Relaxed structures: V5In

In V5In, every In atom was replaced by Tl or Pb. Each began in the structure of V5In, and the atoms and the lattice relaxed within its symmetry.

V5In (Cmmm), relaxed in r2SCAN (our DFT code):
{"group": "Cmmm", "cell": {"a": 4.46, "b": 12.492, "c": 3.119}, "sites": [["In", "2c", 0, 0.5, 0.5], ["V", "2a", 0, 0, 0], ["V", "4i", 0, 0.3138, 0], ["V", "4j", 0, 0.1638, 0.5]]}

V5In (Cmmm), relaxed in PBEsol (our DFT code):
{"group": "Cmmm", "cell": {"a": 4.426, "b": 12.401, "c": 3.094}, "sites": [["In", "2c", 0, 0.5, 0.5], ["V", "2a", 0, 0, 0], ["V", "4i", 0, 0.3138, 0], ["V", "4j", 0, 0.1637, 0.5]]}

V5In (Cmmm), relaxed in N12 (VASP):
{"group": "Cmmm", "cell": {"a": 4.457, "b": 12.317, "c": 3.102}, "sites": [["In", "2c", 0, 0.5, 0.5], ["V", "2a", 0, 0, 0], ["V", "4i", 0, 0.3152, 0], ["V", "4j", 0, 0.1632, 0.5]]}

V5In (Cmmm), relaxed in r2SCAN+SOC (our DFT code):
{"group": "Cmmm", "cell": {"a": 4.459, "b": 12.49, "c": 3.12}, "sites": [["In", "2c", 0, 0.5, 0.5], ["V", "2a", 0, 0, 0], ["V", "4i", 0, 0.3138, 0], ["V", "4j", 0, 0.1638, 0.5]]}

V5In (Cmmm), relaxed in HSE06 (our DFT code):
{"group": "Cmmm", "cell": {"a": 4.457, "b": 12.393, "c": 3.108}, "sites": [["In", "2c", 0, 0.5, 0.5], ["V", "2a", 0, 0, 0], ["V", "4i", 0, 0.3123, 0], ["V", "4j", 0, 0.164, 0.5]]}

V5In (Cmmm), relaxed in HISS+SOC (our DFT code):
{"group": "Cmmm", "cell": {"a": 4.451, "b": 12.322, "c": 3.099}, "sites": [["In", "2c", 0, 0.5, 0.5], ["V", "2a", 0, 0, 0], ["V", "4i", 0, 0.3121, 0], ["V", "4j", 0, 0.1639, 0.5]]}

V5In (Cmmm), relaxed in LDA (CP2K):
{"group": "Cmmm", "cell": {"a": 4.404, "b": 12.254, "c": 3.063}, "sites": [["In", "2c", 0, 0.5, 0.5], ["V", "2a", 0, 0, 0], ["V", "4i", 0, 0.3133, 0], ["V", "4j", 0, 0.1636, 0.5]]}

V5Tl (Cmmm), relaxed in PBEsol (our DFT code):
{"group": "Cmmm", "cell": {"a": 4.435, "b": 12.39, "c": 3.13}, "sites": [["Tl", "2c", 0, 0.5, 0.5], ["V", "2a", 0, 0, 0], ["V", "4i", 0, 0.3132, 0], ["V", "4j", 0, 0.164, 0.5]]}

V5Tl (Cmmm), relaxed in N12 (VASP):
{"group": "Cmmm", "cell": {"a": 4.475, "b": 12.324, "c": 3.136}, "sites": [["Tl", "2c", 0, 0.5, 0.5], ["V", "2a", 0, 0, 0], ["V", "4i", 0, 0.314, 0], ["V", "4j", 0, 0.1641, 0.5]]}

V5Tl (Cmmm), relaxed in r2SCAN+SOC (our DFT code):
{"group": "Cmmm", "cell": {"a": 4.458, "b": 12.438, "c": 3.16}, "sites": [["Tl", "2c", 0, 0.5, 0.5], ["V", "2a", 0, 0, 0], ["V", "4i", 0, 0.3135, 0], ["V", "4j", 0, 0.164, 0.5]]}

V5Tl (Cmmm), relaxed in HSE06 (our DFT code):
{"group": "Cmmm", "cell": {"a": 4.465, "b": 12.344, "c": 3.146}, "sites": [["Tl", "2c", 0, 0.5, 0.5], ["V", "2a", 0, 0, 0], ["V", "4i", 0, 0.3114, 0], ["V", "4j", 0, 0.1641, 0.5]]}

V5Tl (Cmmm), relaxed in HISS+SOC (our DFT code):
{"group": "Cmmm", "cell": {"a": 4.448, "b": 12.23, "c": 3.148}, "sites": [["Tl", "2c", 0, 0.5, 0.5], ["V", "2a", 0, 0, 0], ["V", "4i", 0, 0.3113, 0], ["V", "4j", 0, 0.164, 0.5]]}

V5Tl (Cmmm), relaxed in LDA (CP2K):
{"group": "Cmmm", "cell": {"a": 4.415, "b": 12.258, "c": 3.099}, "sites": [["Tl", "2c", 0, 0.5, 0.5], ["V", "2a", 0, 0, 0], ["V", "4i", 0, 0.3126, 0], ["V", "4j", 0, 0.164, 0.5]]}

V5Pb (Cmmm), relaxed in N12 (VASP):
{"group": "Cmmm", "cell": {"a": 4.424, "b": 12.403, "c": 3.19}, "sites": [["Pb", "2c", 0, 0.5, 0.5], ["V", "2a", 0, 0, 0], ["V", "4i", 0, 0.3153, 0], ["V", "4j", 0, 0.1636, 0.5]]}

V5Pb (Cmmm), relaxed in r2SCAN+SOC (our DFT code):
{"group": "Cmmm", "cell": {"a": 4.395, "b": 12.502, "c": 3.233}, "sites": [["Pb", "2c", 0, 0.5, 0.5], ["V", "2a", 0, 0, 0], ["V", "4i", 0, 0.3152, 0], ["V", "4j", 0, 0.1637, 0.5]]}

V5Pb (Cmmm), relaxed in HSE06 (our DFT code):
{"group": "Cmmm", "cell": {"a": 4.396, "b": 12.389, "c": 3.22}, "sites": [["Pb", "2c", 0, 0.5, 0.5], ["V", "2a", 0, 0, 0], ["V", "4i", 0, 0.3135, 0], ["V", "4j", 0, 0.1632, 0.5]]}

V5Pb (Cmmm), relaxed in HISS+SOC (our DFT code):
{"group": "Cmmm", "cell": {"a": 4.383, "b": 12.247, "c": 3.237}, "sites": [["Pb", "2c", 0, 0.5, 0.5], ["V", "2a", 0, 0, 0], ["V", "4i", 0, 0.313, 0], ["V", "4j", 0, 0.1628, 0.5]]}

V5Pb (Cmmm), relaxed in LDA (CP2K):
{"group": "Cmmm", "cell": {"a": 4.358, "b": 12.322, "c": 3.138}, "sites": [["Pb", "2c", 0, 0.5, 0.5], ["V", "2a", 0, 0, 0], ["V", "4i", 0, 0.3138, 0], ["V", "4j", 0, 0.1638, 0.5]]}
